CsKLi4LaAcAs4 (Cm)

This crystal was built from KLi2AcAs2 (P-3m1) by replacing 50% of the Ac by La in an ordered pattern, then replacing 50% of the K by Cs in an ordered pattern.

PBEsol: plane-wave DFT (our DFT code), gave the structure
HSE06: hybrid DFT (our DFT code), at the PBEsol geometry
PET-MAD-S 1.6: machine-learned potential, relaxed for itself

Computing times, on virtual CPUs of a shared AMD EPYC server
Method | k-points | One run
PBEsol (our DFT code) | 6×4×6 | 3 min on 1 CPU
r2SCAN (our DFT code) | 6×4×6 | 68 s on 2 CPUs
TASK (VASP) | 6×4×6 | not given
HSE06 (our DFT code) | 3×2×3 | 1.7 min on 2 CPUs
DD-RSH-CAM (VASP) | 3×2×3 | not given
PET-MAD-S 1.6 | n/a | under 1 s on 1 CPU
One run is the wall time to compute the 12-atom cell from scratch, at fixed geometry with those k-points, plus any analysis of its bands, orbitals and charges, which differs between methods. One run of DD-RSH-CAM (VASP) leaves out the run for its permittivity.

Spin-orbit coupling is left out of the properties listed below, though the crystal holds Ac.

Monoclinic, Cm (No. 8), with a = 19.623 Å, b = 4.478 Å, c = 7.769 Å, β = 113.3°
Li 2a (0.1316, 0, 0.801), 2a (0.6341, 0, 0.301), 2a (0.8674, 0, 0.203), 2a (0.3670, 0, 0.697)
Cs 2a (0.0003, 0, 0.000)
K 2a (0.4993, 0, 0.494)
As 2a (0.3504, 0, 0.023), 2a (0.8492, 0, 0.511), 2a (0.6526, 0, 0.990), 2a (0.1480, 0, 0.480)
La 2a (0.2510, 0, 0.250)
Ac 2a (0.7492, 0, 0.751)

Band gap (eV): PBEsol gives 1.04, HSE06 gives 1.60
Formation energy (eV/atom): PBEsol gives −0.885, PET-MAD-S 1.6 gives −1.059
Volume per atom (Å³): PBEsol gives 26.13, PET-MAD-S 1.6 gives 26.61
Bulk modulus (GPa): PBEsol gives 31, PET-MAD-S 1.6 gives 29
Harmonic-mean hole mass (m_e): PBEsol gives 0.35

In PBEsol the gap is nearly direct in this ordered cell; the valence edge is mainly As p; the conduction edge is mainly La d and Ac d. TASK in the program VASP disagrees on the band gap, giving 2.02 eV.

At 0 K, PBEsol finds no imaginary vibration at the zone centre. Its PBEsol energy of mixing from K2Li4LaAcAs4 and Cs2Li4LaAcAs4 in the C2/m structure is +8 meV/atom.